Relaxed structures: Ga2O3

Films of Ga2O3 with (110) faces were cut to different thicknesses. Each has the bulk's composition, and bare surfaces. The in-plane lattice was held at the bulk's, and all atoms relaxed.

The (110) surface of Ga2O3 (C2/m), 6.0 Å film, relaxed in PBE (Quantum ESPRESSO):
20
Lattice="5.8784 0.0001 0 -1.473 6.2421 0 0 0 18.4464" pbc="T T F"
O -0.329 4.572 6.6
O 2.381 3.999 6.937
O 4.323 0.332 7.278
Ga 1.135 5.508 7.269
Ga 3.984 4.985 7.376
O 1.52 0.798 7.812
Ga 1.71 2.649 8.038
Ga 4.561 1.421 8.779
O 0.154 2.546 9.133
O 3.194 2.626 9.202
O 1.211 5.139 9.244
O 4.251 5.219 9.313
Ga 1.317 0.102 9.668
Ga 2.695 5.116 10.408
O 4.359 0.725 10.635
Ga 0.422 2.78 11.07
O 1.555 1.191 11.169
Ga 3.271 2.257 11.178
O 2.024 3.766 11.509
O 4.735 3.193 11.847

The (110) surface of Ga2O3 (C2/m), 9.0 Å film, relaxed in PBE (Quantum ESPRESSO):
30
Lattice="5.8784 0.0001 0 -1.473 6.2421 0 0 0 21.4384" pbc="T T F"
O 2.464 4.012 6.594
O -0.196 4.615 6.615
Ga 1.364 5.487 6.991
O 4.621 0.142 7.374
Ga 4.162 4.705 7.6
Ga 2.038 2.607 7.743
O 2.057 0.722 7.917
O 3.719 2.982 8.498
Ga 4.862 1.522 8.621
O 0.549 2.582 8.9
O -1.26 5.343 9.484
Ga 1.805 0.055 9.712
O 1.581 4.919 9.843
O 4.288 0.996 10.359
Ga 1.143 3.187 10.667
Ga 3.262 5.339 10.771
O 1.59 1.288 11.08
O 2.824 3.607 11.596
Ga 4.074 2.229 11.726
O -0.213 3.183 11.954
O 3.856 5.944 12.538
Ga 1.016 0.763 12.817
O 0.687 5.544 12.94
O 3.821 1.563 13.521
Ga 2.368 5.92 13.695
Ga 0.243 3.822 13.839
O 1.257 2.143 14.065
Ga 3.041 3.039 14.448
O 4.601 3.912 14.823
O 1.941 4.515 14.845

The (110) surface of Ga2O3 (C2/m), 12.0 Å film, relaxed in PBE (Quantum ESPRESSO):
40
Lattice="5.8784 0.0001 0 -1.473 6.2421 0 0 0 24.4304" pbc="T T F"
O 2.761 4.104 6.52
O 0.102 4.677 6.581
Ga 1.656 5.571 6.935
O 4.902 0.23 7.326
Ga 4.446 4.787 7.545
Ga 2.331 2.691 7.654
O 2.319 0.812 7.82
O 4.011 3.049 8.416
Ga 5.152 1.598 8.589
O 0.858 2.658 8.846
O -1.011 5.439 9.417
Ga 2.048 0.148 9.612
O 1.853 5.055 9.764
O 4.65 1.129 10.368
Ga 1.47 3.271 10.568
Ga 3.523 5.467 10.74
O 1.873 1.332 11.03
O 3.14 3.692 11.405
Ga 4.422 2.401 11.705
O 0.156 3.365 11.913
O 4.25 5.923 12.518
Ga 1.457 0.645 12.725
O 1.266 5.596 13.025
O 4.006 1.714 13.401
Ga 0.882 3.821 13.69
Ga 2.936 6.017 13.862
O 1.228 1.917 14.062
O 2.553 4.233 14.666
Ga 3.83 2.898 14.818
O -0.462 3.849 15.013
O 5.021 0.388 15.585
Ga 0.727 1.448 15.841
O 0.395 6.239 16.014
O 3.56 2.233 16.611
Ga 3.547 0.355 16.776
Ga -0.041 4.501 16.885
O 0.976 2.816 17.104
Ga 2.749 3.717 17.496
O 4.304 4.611 17.849
O 1.644 5.184 17.911
